Computed properties of PtAgCuCo (Pmmm)

PtAgCuCo was built from PtAgCuAl (Pmmm; itself made from Pt2CuAl by substitution) by replacing Al by Co.

Method
Structure relaxed by PBE in the program VASP. Also run on that structure: all-electron WC (FLEUR). Relaxed separately: the machine-learned potential PET-OMat-S.

Computing times, on virtual CPUs of a shared server
Method | k-points | One run
PBE (VASP) | 10×8×9 | not given
WC (FLEUR) | 10×8×9 | 9.7 min on 4 CPUs
PET-OMat-S | n/a | under 1 s on 1 CPU
One run is the wall time to compute the 4-atom cell from scratch, at fixed geometry with those k-points, plus any analysis of its bands, orbitals and charges, which differs between methods.

A machine-learned potential finds that this structure, once disturbed, distorts and gains at least 66 meV per atom. The density of states is a broadened average over interpolated bands, and can be 20% or more from the value at the Fermi level itself. The Fermi velocity is from interpolated bands, which at times puts it 10 to 20% too low. Bulk PtAgCuCo was computed with parallel spins. At its relaxed geometry under PBE, one antiparallel start ends within 15 meV per magnetic atom, so the true order is left open.

Structure
The crystal is orthorhombic (Pmmm). Its primitive cell in POSCAR format:
PtAgCuCo
1.0
0 0 3.4327
-4.151 0 0
0 -4.0136 0
Co Cu Ag Pt
1 1 1 1
Direct
0 0 0
0 0.5 0.5
0.5 0.5 0
0.5 0 0.5

Stability
At 0 K, PET-OMat-S finds it unstable, with imaginary vibration in a supercell of 64 atoms (down to 40i cm⁻¹). In PBE it is unstable against its elements.

Properties
Property | PBE | PET-OMat-S | WC
Formation energy (eV/atom) | 0.155 | 0.152 | n/a
Spin moment per atom (μB) | 0.54 | n/a | 0.54
Volume per atom (Å³) | 14.30 | 14.20 | n/a
Bulk modulus (GPa) | n/a | 144 | n/a
Density of states at E_F (states/eV per atom) | 1.00 | n/a | 1.30
Mean Fermi velocity (10⁵ m/s) | 2.8 | n/a | 2.3

It has no band gap in PBE, and the states at the Fermi level are mainly Co d. Local-orbital PBE in the program CP2K has no result, as it didn't converge within the allowed steps.